Monoclinic BaSrNi3F10 from first principles

The starting structure is that of Ba2Mg3F10 (C2/m), with Mg replaced by Ni, and the Ba on one of its sites replaced by Sr.

Method
VASP relaxed the atoms and the lattice in PBE+U, with PBE PAW potentials (F, Ni_pv, Sr_sv, Ba_sv_GW), a 520 eV cutoff, Gaussian smearing of 0.05 eV, U = 6.2 eV on Ni d and 4×4×3 k-points along the computed cell's own vectors. r2SCAN was run once at that geometry, with no U, from the same starting spins. The spins are collinear and spin–orbit coupling is left out, so no moment has an orbital part. An atom's moment is the part within a sphere round it, so the atoms' moments needn't add up to the cell's. In a test, such moments on V to Ni lay typically 0.2 to 0.4 μB from measured ordered moments. In a test, a search of spin orders like the one below ended with antiparallel spins for three in four known antiferromagnets, and with parallel ones for seven in eight ferromagnets.

Computing times, on virtual CPUs of a shared Intel Xeon server
Method | k-points | Work | Runs | Total CPU time
PBE+U (VASP) | 4×4×3 | 1 cell of 30 atoms, relaxed | 6 | 27 h
r2SCAN (VASP) | 4×4×3 | 1 cell of 30 atoms, fixed geometry | 1 | 18 h
A total includes any relaxation, mostly from another method's geometry, and further runs for band edges, spin states, other properties or references, whose cells and meshes can differ.

The PBE+U formation energy is against the pure elements, each relaxed by the same method but with no U on Ni. It includes the fitted corrections of Wang et al. (2021) that the Materials Project uses: −0.462 eV for each F and −2.541 eV for each Ni. In a test on known compounds, such values lay typically 0.05 eV per atom from measured enthalpies, and over 0.18 in one case of ten. It doesn't show whether the crystal is stable against other compounds.

Structure
The crystal is monoclinic (C2/m). Its 30-atom cell in extended XYZ format, in Å:
30
Lattice="9.2757 -2.977 0.1227 9.2757 2.977 0.1227 -2.8422 0 7.2044" pbc="T T T"
F 4.423 1.399 7.139
F 11.286 1.399 0.311
F 11.286 -1.399 0.311
F 4.423 -1.399 7.139
F 5.054 1.499 3.83
F 10.655 1.499 3.62
F 10.655 -1.499 3.62
F 5.054 -1.499 3.83
F 15.823 0 6.108
F -0.114 0 1.341
F 15.383 0 2.063
F 0.326 0 5.387
F 12.101 0 5.333
F 3.608 0 2.117
F 6.712 0 5.97
F 8.997 0 1.48
F 7.855 1.566 3.725
F 7.855 -1.566 3.725
F 4.638 1.489 0.061
F 4.638 -1.489 0.061
Ni 15.643 0 4.104
Ni 0.067 0 3.346
Ni 12.461 0 7.272
Ni 3.248 0 0.178
Ni 9.276 1.455 0.123
Ni 9.276 -1.455 0.123
Sr 9.307 0 5.271
Sr 6.402 0 2.179
Ba 12.44 0 2.422
Ba 3.27 0 5.027

Spin moments in μB, in the same order of atoms:
PBE+U: 0.00 0.05 0.00 −0.05 0.02 −0.03 −0.02 0.03 0.02 −0.02 0.00 0.00 −0.03 0.03 0.00 0.00 0.00 0.00 0.00 0.00 1.84 −1.84 −1.82 1.82 1.84 −1.84 0.00 0.00 0.00 0.00
r2SCAN: 0.00 0.07 0.00 −0.07 0.04 −0.04 −0.04 0.04 0.03 −0.03 0.00 0.00 −0.04 0.04 0.00 0.00 0.00 0.00 0.00 0.00 1.75 −1.75 −1.73 1.73 1.76 −1.76 0.00 0.00 0.00 0.00

Results
Property | Method and value
Net spin moment of the 30-atom cell | PBE+U gives 0.00 μB, r2SCAN gives 0.00 μB
Formation energy | PBE+U gives −3.079 eV/atom
Volume | PBE+U gives 13.33 Å³ per atom

In PBE+U the state given has antiparallel spins that cancel, and a gap at the computed k-points. Its spins started with sizes of 3 μB on Ni. The crystal was first relaxed from a start with parallel spins, and two other patterns of signs were then tried at that geometry. The lower lay 12 meV per atom of Ni below the first state, so it was relaxed in its turn and is the one given. The first had parallel spins, with a net moment of 12.00 μB for this cell. An order that wasn't tried may lie lower. The relaxation kept the symmetry of the atoms and their starting spins. Any distortions of under 0.02 Å were then averaged out.